Computed properties of BaTiO2S (P4/mmm)

This crystal was built from BaSnO2S (P4/mmm; itself made from BaSnO3 by substitution) by replacing Sn by Pb, then replacing Pb by Ti.

Method
Structure relaxed by PBE in the program Quantum ESPRESSO. Also run on that structure: RPBE+U (VASP; U = 3 eV on Ti d). Relaxed separately: the machine-learned potential SevenNet-l3i5.

Computing times, on virtual CPUs of a shared server
Method | k-points | One run
PBE (Quantum ESPRESSO) | 9×9×8 | 98 s on 2 CPUs
RPBE+U (VASP) | 9×9×8 | not given
SevenNet-l3i5 | n/a | under 1 s on 1 CPU
One run is the wall time to compute the 5-atom cell from scratch, at fixed geometry with those k-points, plus any analysis of its bands, orbitals and charges, which differs between methods.

A machine-learned potential finds that this structure, once disturbed, distorts and gains at least 147 meV per atom. The formation energy's elemental references include the S8 molecule.

Structure
The crystal is tetragonal (P4/mmm). Its primitive cell in extended XYZ format, in Å:
5
Lattice="4.1243 0 0 0 4.1243 0 0 0 4.8429" pbc="T T T"
O 2.062 0 0
O 0 2.062 0
S 0 0 2.421
Ti 0 0 0
Ba 2.062 2.062 2.421

Ba has 4 S at 2.92 Å; Ti has 4 O at 2.06 and 2 S at 2.42 Å.

Stability
At 0 K, local-orbital PBE in the program CP2K finds it unstable, with imaginary vibration at the zone centre (down to 438i cm⁻¹).

Properties
Property | Method and value
Band gap (eV) | PBE gives 0.65, RPBE+U gives 0.95
Formation energy (eV/atom) | PBE gives −2.384, SevenNet-l3i5 gives −2.359
Volume per atom (Å³) | PBE gives 16.48, SevenNet-l3i5 gives 16.41
Bulk modulus (GPa) | SevenNet-l3i5 gives 107
Harmonic-mean electron mass (m_e) | RPBE+U gives 0.454
Harmonic-mean hole mass (m_e) | RPBE+U gives 0.61
Highest TO phonon at Γ (cm⁻¹) | SevenNet-l3i5 gives 378

In PBE the gap is indirect; the valence edge is mainly S p and O p; the conduction edge is mainly Ti d.